Computed properties of HfV3S3Se5 (Pm)

HfV3S3Se5 was built from ZrPt3S3Se5 (Pm; itself made from PtSe2 by substitution) by replacing Zr by Hf, then replacing Pt by V.

How was it computed?
Structure relaxed by r2SCAN+D3(BJ) in our DFT code. Also run on that structure: the hybrid HSE06+D3(BJ) (our DFT code). Relaxed separately: rVV10 (our DFT code).

Computing times, on virtual CPUs of a shared AMD EPYC server
Method | k-points | One run
r2SCAN+D3(BJ) (our DFT code) | 5×9×3 | 2.5 min on 2 CPUs
r2SCAN+D3(BJ) (GPAW) | 5×9×3 | not given
rVV10 (our DFT code) | 5×9×3 | 87 s on 2 CPUs
r2SCAN (VASP) | 5×9×3 | not given
HSE06+D3(BJ) (our DFT code) | 5×9×3 | 3.1 min on 12 CPUs
HISS (our DFT code) | 3×5×2 | 3.9 min on 4 CPUs
PBEsol+DMFT (w2dynamics) | 10×6×4 | not given
One run is the wall time to compute the 12-atom cell from scratch, at fixed geometry with those k-points, plus any analysis of its bands, orbitals and charges, which differs between methods. DMFT's k-points and times are for primitive cells, which can have fewer atoms, and one run covers its bands and all the iterations of its loop.

r2SCAN+D3(BJ) tends to overstate a metal's moments. The formation energy's elemental references include the S8 molecule. HSE06+D3(BJ) tends to make a metal's bands too wide and its moments too large, so a GGA is often nearer to measurement. The density of states is a broadened average over interpolated bands, and can be 20% or more from the value at the Fermi level itself. Bulk HfV3S3Se5 was computed with parallel spins. At its relaxed geometry under rVV10, the lower of two antiparallel starts ends within 15 meV per magnetic atom, so the true order is left open.

What does the calculation predict?
Property | r2SCAN+D3(BJ) | HSE06+D3(BJ) | rVV10
Formation energy (eV/atom) | −1.088 | n/a | −0.903
Spin moment per atom (μB) | 0.27 | 0.27 | 0.26
Volume per atom (Å³) | 20.47 | n/a | 21.08
Bulk modulus (GPa) | n/a | n/a | 39
Density of states within 0.4 eV of E_F (states/eV per atom) | 0.45 | 0.21 | 0.59

It has no band gap in r2SCAN+D3(BJ), and the states at the Fermi level are mainly V d. It has none in HSE06+D3(BJ) either. Dynamical mean-field theory (PBEsol+DMFT in w2dynamics; U = 4.9 eV and J = 0.64 eV on V d; a static U of 3 eV on S p and 3 eV on Se p) describes the paramagnet at 600 K. Such results depend on U and J, and some true Mott insulators stay metals. The paramagnet is a metal whose quasiparticles are damped, so its mass enhancement is rough. It has a mass enhancement of 1.8 and unscreened d moments of up to 0.9 μB.

Where are the atoms?
The crystal is monoclinic (Pm). Its primitive cell in POSCAR format:
HfV3S3Se5
1.0
6.0333 0 0.0041
0 3.4281 0
0.0164 0 11.8759
S Se Hf V
3 5 1 3
Direct
0.8493 0.5 0.3783
0.3384 0 0.8817
0.32 0 0.3707
0.673 0 0.6323
0.8338 0.5 0.879
0.6697 0 0.1205
0.1541 0.5 0.628
0.1611 0.5 0.1308
0.4995 0.5 0.4896
0.027 0 0.9932
0.9969 0 0.4939
0.4771 0.5 0.0019